Magnetic moments of NdNi2As2 (P4/nmm)

The starting structure is Materials Project mp-20836.

VASP relaxed the atoms and the lattice in PBE, with PBE PAW potentials (Ni_pv, As, Nd_3), a 520 eV cutoff, Gaussian smearing of 0.1 eV and 6×6×3 k-points along the computed cell's own vectors. The spins are collinear and spin–orbit coupling is left out, so no moment has an orbital part. An atom's moment is the part within a sphere round it, so the atoms' moments needn't add up to the cell's.

Computing times, on virtual CPUs of a shared server
Method | k-points | Work | Runs | Total CPU time
PBE (VASP) | 6×6×3 | 1 cell of 10 atoms, relaxed | 5 | 2.5 h
A total includes any relaxation, mostly from another method's geometry, and further runs for band edges, spin states, other properties or references, whose cells and meshes can differ.

The 4f electrons of Nd are frozen in the core, as in Nd³⁺, so no computed moment includes theirs. By Hund's rules the free ion has 3.27 μB, from spin and orbit together, and a crystal's field can lower that. The PBE formation energy is against the pure elements, each relaxed by the same method, and has no fitted corrections. In a test on known compounds, such values lay typically 0.05 eV per atom from measured enthalpies, and over 0.18 in one case of ten. It doesn't show whether the crystal is stable against other compounds.

Net spin moment of the 10-atom cell, without the 4f electrons of Nd: PBE gives 0.00 μB
Formation energy: PBE gives −0.828 eV/atom
Volume: PBE gives 16.78 Å³ per atom

In PBE the state given has no atom with a moment of 0.1 μB or more, and no gap or one of under 0.1 eV. Its spins started with sizes of 1.5 μB on Ni. The crystal was first relaxed from a start with parallel spins, and two other patterns of signs were then tried at that geometry. Both ended with much the same moments as the first. An order that wasn't tried may lie lower. The relaxation kept the symmetry of the atoms and their starting spins. Any distortions of under 0.02 Å were then averaged out.

The crystal is tetragonal (P4/nmm). Its 10-atom cell in extended XYZ format, in Å:
10
Lattice="4.2105 0 0 0 4.2105 0 0 0 9.4644" pbc="T T T"
Ni 2.105 2.105 0
Ni 0 0 0
Ni 2.105 0 3.609
Ni 0 2.105 5.856
As 2.105 0 1.22
As 0 2.105 8.245
As 2.105 2.105 4.732
As 0 0 4.732
Nd 2.105 0 7.122
Nd 0 2.105 2.342

Spin moments in μB, without the 4f electrons of Nd, in the same order of atoms:
PBE: 0.00 0.00 0.00 0.00 0.00 0.00 0.00 0.00 0.00 0.00

The measured lattice constant a is 4.047 Å (Jeitschko et al., 1988), while PBE gives 4.211 Å. The measured lattice constant c is 9.86 Å (Jeitschko et al., 1988), while PBE gives 9.464 Å.